Relaxed structures: ZrTiPd

One point defect at a time was put into ZrTiPd: Ti vacancy; Zr vacancy. The perfect cell has 54 atoms. Its lattice was held, and the atoms relaxed.

ZrTiPd (P4/mmm), relaxed in r2SCAN+SOC:
{"group": "P4/mmm", "cell": {"a": 3.188, "c": 10.628}, "sites": [["Pd", "1a", 0, 0, 0], ["Pd", "1d", 0.5, 0.5, 0.5], ["Ti", "2h", 0.5, 0.5, 0.1471], ["Zr", "2g", 0, 0, 0.3275]]}

A neutral Ti vacancy in ZrTiPd (P4/mmm), 54-atom cell, relaxed in r2SCAN:
{"group": "P4mm", "cell": {"a": 9.566, "c": 10.626}, "sites": [["Pd", "1a", 0, 0, 0.5002], ["Pd", "1b", 0.5, 0.5, 0.0006], ["Pd", "4d", 0.1629, 0.1629, 0.0013], ["Pd", "4d", 0.331, 0.331, 0.4949], ["Pd", "4e", 0, 0.332, 0.5005], ["Pd", "4f", 0.1658, 0.5, 0.0005], ["Ti", "1a", 0, 0, 0.8555], ["Ti", "4d", 0.3308, 0.3308, 0.8579], ["Ti", "4d", 0.3335, 0.3335, 0.1495], ["Ti", "4e", 0, 0.3316, 0.8532], ["Ti", "4e", 0, 0.3355, 0.1449], ["Zr", "1b", 0.5, 0.5, 0.3302], ["Zr", "1b", 0.5, 0.5, 0.6757], ["Zr", "4d", 0.1644, 0.1644, 0.3217], ["Zr", "4d", 0.1673, 0.1673, 0.671], ["Zr", "4f", 0.1654, 0.5, 0.3286], ["Zr", "4f", 0.1682, 0.5, 0.6736]]}

A neutral Ti vacancy in ZrTiPd (P4/mmm), 54-atom cell, relaxed in PBEsol:
{"group": "P4mm", "cell": {"a": 9.534, "c": 10.402}, "sites": [["Pd", "1a", 0, 0, 0.4997], ["Pd", "1b", 0.5, 0.5, 0.0003], ["Pd", "4d", 0.1625, 0.1625, 0.0022], ["Pd", "4d", 0.3304, 0.3304, 0.4963], ["Pd", "4e", 0, 0.3303, 0.4986], ["Pd", "4f", 0.1675, 0.5, 0.0008], ["Ti", "1a", 0, 0, 0.8574], ["Ti", "4d", 0.3309, 0.3309, 0.8562], ["Ti", "4d", 0.3335, 0.3335, 0.1504], ["Ti", "4e", 0, 0.3318, 0.8531], ["Ti", "4e", 0, 0.337, 0.1457], ["Zr", "1b", 0.5, 0.5, 0.3318], ["Zr", "1b", 0.5, 0.5, 0.6731], ["Zr", "4d", 0.1638, 0.1638, 0.3211], ["Zr", "4d", 0.1665, 0.1665, 0.6707], ["Zr", "4f", 0.1657, 0.5, 0.3304], ["Zr", "4f", 0.1673, 0.5, 0.672]]}

A neutral Ti vacancy in ZrTiPd (P4/mmm), 54-atom cell, relaxed in r2SCAN+SOC:
{"group": "P4mm", "cell": {"a": 9.563, "c": 10.628}, "sites": [["Pd", "1a", 0, 0, 0.5001], ["Pd", "1b", 0.5, 0.5, 0.0004], ["Pd", "4d", 0.1627, 0.1627, 0.0013], ["Pd", "4d", 0.3312, 0.3312, 0.4952], ["Pd", "4e", 0, 0.332, 0.5003], ["Pd", "4f", 0.1658, 0.5, 0.0005], ["Ti", "1a", 0, 0, 0.8552], ["Ti", "4d", 0.3307, 0.3307, 0.8578], ["Ti", "4d", 0.3335, 0.3335, 0.1494], ["Ti", "4e", 0, 0.3315, 0.8531], ["Ti", "4e", 0, 0.3355, 0.1451], ["Zr", "1b", 0.5, 0.5, 0.3301], ["Zr", "1b", 0.5, 0.5, 0.6758], ["Zr", "4d", 0.1644, 0.1644, 0.3219], ["Zr", "4d", 0.1673, 0.1673, 0.6708], ["Zr", "4f", 0.1655, 0.5, 0.3286], ["Zr", "4f", 0.1681, 0.5, 0.6736]]}

A neutral Zr vacancy in ZrTiPd (P4/mmm), 54-atom cell, relaxed in r2SCAN:
{"group": "P4mm", "cell": {"a": 9.566, "c": 10.626}, "sites": [["Pd", "1a", 0, 0, 0.9881], ["Pd", "1b", 0.5, 0.5, 0.5009], ["Pd", "4d", 0.1694, 0.1694, 0.5056], ["Pd", "4d", 0.3292, 0.3292, 0.0024], ["Pd", "4e", 0, 0.3298, 0.001], ["Pd", "4f", 0.1617, 0.5, 0.49], ["Ti", "1b", 0.5, 0.5, 0.1433], ["Ti", "1b", 0.5, 0.5, 0.8565], ["Ti", "4d", 0.1631, 0.1631, 0.15], ["Ti", "4d", 0.166, 0.166, 0.849], ["Ti", "4f", 0.1635, 0.5, 0.1496], ["Ti", "4f", 0.168, 0.5, 0.8564], ["Zr", "1a", 0, 0, 0.6607], ["Zr", "4d", 0.3337, 0.3337, 0.3257], ["Zr", "4d", 0.3342, 0.3342, 0.672], ["Zr", "4e", 0, 0.3253, 0.3314], ["Zr", "4e", 0, 0.3365, 0.6723]]}

A neutral Zr vacancy in ZrTiPd (P4/mmm), 54-atom cell, relaxed in PBEsol:
{"group": "P4mm", "cell": {"a": 9.534, "c": 10.402}, "sites": [["Pd", "1a", 0, 0, 0.9906], ["Pd", "1b", 0.5, 0.5, 0.4997], ["Pd", "4d", 0.1667, 0.1667, 0.5024], ["Pd", "4d", 0.3296, 0.3296, 0.0023], ["Pd", "4e", 0, 0.3284, 0.0018], ["Pd", "4f", 0.1621, 0.5, 0.4925], ["Ti", "1b", 0.5, 0.5, 0.1442], ["Ti", "1b", 0.5, 0.5, 0.855], ["Ti", "4d", 0.1632, 0.1632, 0.1525], ["Ti", "4d", 0.1661, 0.1661, 0.8492], ["Ti", "4f", 0.1637, 0.5, 0.1492], ["Ti", "4f", 0.1674, 0.5, 0.855], ["Zr", "1a", 0, 0, 0.6616], ["Zr", "4d", 0.3336, 0.3336, 0.3268], ["Zr", "4d", 0.3338, 0.3338, 0.6704], ["Zr", "4e", 0, 0.3276, 0.3317], ["Zr", "4e", 0, 0.3354, 0.6713]]}

A neutral Zr vacancy in ZrTiPd (P4/mmm), 54-atom cell, relaxed in r2SCAN+SOC:
{"group": "P4mm", "cell": {"a": 9.563, "c": 10.628}, "sites": [["Pd", "1a", 0, 0, 0.9883], ["Pd", "1b", 0.5, 0.5, 0.5002], ["Pd", "4d", 0.1695, 0.1695, 0.5055], ["Pd", "4d", 0.3291, 0.3291, 0.0023], ["Pd", "4e", 0, 0.3301, 0.0011], ["Pd", "4f", 0.1615, 0.5, 0.49], ["Ti", "1b", 0.5, 0.5, 0.1435], ["Ti", "1b", 0.5, 0.5, 0.8567], ["Ti", "4d", 0.1631, 0.1631, 0.15], ["Ti", "4d", 0.1659, 0.1659, 0.8489], ["Ti", "4f", 0.1636, 0.5, 0.1497], ["Ti", "4f", 0.168, 0.5, 0.8563], ["Zr", "1a", 0, 0, 0.6605], ["Zr", "4d", 0.3337, 0.3337, 0.3258], ["Zr", "4d", 0.3342, 0.3342, 0.6721], ["Zr", "4e", 0, 0.3253, 0.3315], ["Zr", "4e", 0, 0.3365, 0.6723]]}
